Computed properties of IrCu4Al7 (Pmmm)

IrCu4Al7 was modelled from RuCu4Al7 (Pmmm; itself made from Al2Cu by substitution) by replacing Ru by Ir.

PBE: plane-wave DFT, gave the structure
MACE-MPA-0: machine-learned potential, relaxed for itself

Computing times, on virtual CPUs of a shared Intel Xeon (Granite Rapids) server
Method | k-points | One run
PBE | 8×7×4 | 2 min on 1 CPU
r2SCAN | 8×7×4 | 4.3 min on 1 CPU
MACE-MPA-0 | n/a | under 1 s on 1 CPU
One run is the wall time to compute the 12-atom cell from scratch, at fixed geometry with those k-points, plus any analysis of its bands, orbitals and charges, which differs between methods.

A machine-learned potential finds that this structure, once disturbed, distorts and gains at least 32 meV per atom. The density of states is a broadened average over interpolated bands, and can be 20% or more from the value at the Fermi level itself.

Property | PBE | MACE-MPA-0
Formation energy (eV/atom) | −0.192 | −0.200
Volume per atom (Å³) | 16.21 | 16.20
Bulk modulus (GPa) | n/a | 110
Density of states within 0.4 eV of E_F (states/eV per atom) | 0.32 | n/a

It has no band gap in PBE.

At 0 K, MACE-MPA-0 finds it unstable, with imaginary vibration at the zone centre (down to 83i cm⁻¹).

The crystal is orthorhombic (Pmmm). Its primitive cell in POSCAR format:
IrCu4Al7
1.0
4.2296 0 0
0 5.0894 0
0 0 9.0344
Al Cu Ir
7 4 1
Direct
0.5 0.5 0.8406
0 0.5 0.5
0.5 0 0.6765
0 0 0.5
0.5 0.5 0.1594
0.5 0 0.3235
0 0 0
0 0.7474 0.7409
0 0.2526 0.7409
0 0.7474 0.2591
0 0.2526 0.2591
0 0.5 0